Relaxed structures: SrNi4Cu8

In SrNi4Cu8, one Ni atom in 8 was replaced by Co or Zn. All runs used one cell of 26 atoms, in which the atoms and the lattice relaxed.

SrNi4Cu8 (C2/m), relaxed in PBEsol:
{"group": "C2/m", "cell": {"a": 9.591, "b": 8.349, "c": 4.73, "beta": 119.49}, "sites": [["Cu", "4g", 0, 0.3537, 0], ["Cu", "4h", 0, 0.2345, 0.5], ["Cu", "4i", 0.1463, 0.5, 0.6467], ["Cu", "4i", 0.2345, 0, 0.7343], ["Ni", "4e", 0.25, 0.25, 0], ["Ni", "4f", 0.25, 0.25, 0.5], ["Sr", "2a", 0, 0, 0]]}

SrNi4Cu8 (C2/m), relaxed in HSE06:
{"group": "C2/m", "cell": {"a": 9.733, "b": 8.471, "c": 4.809, "beta": 119.51}, "sites": [["Cu", "4g", 0, 0.3535, 0], ["Cu", "4h", 0, 0.2344, 0.5], ["Cu", "4i", 0.1465, 0.5, 0.6471], ["Cu", "4i", 0.2343, 0, 0.7341], ["Ni", "4e", 0.25, 0.25, 0], ["Ni", "4f", 0.25, 0.25, 0.5], ["Sr", "2a", 0, 0, 0]]}

Co substituting for Ni in SrNi4Cu8 (C2/m), 1 in 8, spin-polarized, relaxed in PBEsol:
26
Lattice="4.1899 4.1899 2.352 4.1779 -4.1797 2.3553 4.1826 -4.176 -7.0677" pbc="T T T"
Cu 8.36 -5.392 -4.702
Cu 6.146 -4.177 -4.717
Cu 4.18 -2.209 -4.719
Ni 6.282 -2.075 -3.559
Ni 2.091 -2.088 -3.534
Sr 4.18 -4.178 -2.356
Cu 7.14 -4.174 -2.359
Cu 9.587 -4.167 -2.369
Cu 8.363 -1.956 -2.362
Cu 4.186 -1.218 -2.36
Cu 6.399 0.007 -2.36
Ni 2.099 -2.084 -1.178
Ni 6.275 -2.083 -1.18
Ni 10.451 -2.082 -1.182
Cu 6.151 -4.173 -0.001
Cu 8.364 -2.948 0
Cu 4.187 -2.21 0.002
Sr 0 0 0
Cu 2.964 0.001 0.009
Cu 5.411 0.008 -0.002
Ni 2.089 -2.09 1.178
Ni 6.269 -2.091 1.198
Co 2.095 2.095 1.176
Cu 4.191 1.226 2.341
Cu 8.371 -1.956 2.358
Cu 6.405 0.011 2.356

Zn substituting for Ni in SrNi4Cu8 (C2/m), 1 in 8, relaxed in PBEsol:
26
Lattice="4.1925 4.1934 2.4129 4.2186 -4.1945 2.3687 4.1709 -4.2444 -7.11" pbc="T T T"
Cu 6.154 -4.25 -4.723
Cu 4.162 -2.239 -4.723
Cu 8.398 -3.033 -4.623
Ni 6.306 -6.324 -3.557
Ni 2.085 -2.122 -3.555
Ni 6.271 -2.13 -3.521
Sr 4.195 -4.219 -2.371
Cu 7.158 -4.217 -2.372
Cu 4.18 -1.249 -2.361
Cu 9.595 -4.192 -2.271
Cu 8.384 -1.978 -2.322
Cu 6.414 -0.026 -2.324
Ni 6.291 -2.123 -1.164
Cu 2.987 -0.054 -0.057
Cu 6.168 -4.219 -0.005
Cu 8.402 -2.996 0.033
Cu 4.198 -2.268 -0.006
Sr 0 0 0
Cu 5.424 -0.028 0.043
Ni 2.109 -2.097 1.184
Ni 6.311 -2.116 1.192
Zn 2.096 2.097 1.206
Ni 6.276 2.078 1.228
Cu 4.184 -1.213 2.294
Cu 8.42 -2.007 2.395
Cu 6.428 0.005 2.394

Zn substituting for Ni in SrNi4Cu8 (C2/m), 1 in 8, relaxed in HSE06:
26
Lattice="4.2608 4.2615 2.455 4.296 -4.2692 2.4063 4.2428 -4.3242 -7.2219" pbc="T T T"
Cu 6.27 -4.336 -4.794
Cu 4.226 -2.273 -4.795
Cu 8.546 -3.093 -4.682
Ni 6.418 -6.441 -3.612
Ni 2.121 -2.162 -3.611
Ni 6.376 -2.17 -3.583
Sr 4.269 -4.297 -2.408
Cu 7.28 -4.295 -2.407
Cu 8.527 -2.024 -2.353
Cu 4.25 -1.277 -2.396
Cu 6.518 -0.034 -2.356
Cu 9.762 -4.266 -2.299
Ni 6.4 -2.166 -1.18
Cu 3.037 -0.066 -0.061
Cu 6.281 -4.298 -0.005
Cu 8.549 -3.055 0.035
Cu 4.273 -2.308 -0.007
Sr 0 0 0
Cu 5.52 -0.037 0.047
Ni 6.423 -2.162 1.223
Ni 2.148 -2.135 1.203
Zn 2.13 2.131 1.227
Ni 6.382 2.109 1.251
Cu 4.253 -1.239 2.322
Cu 8.574 -2.059 2.434
Cu 6.53 0.005 2.433
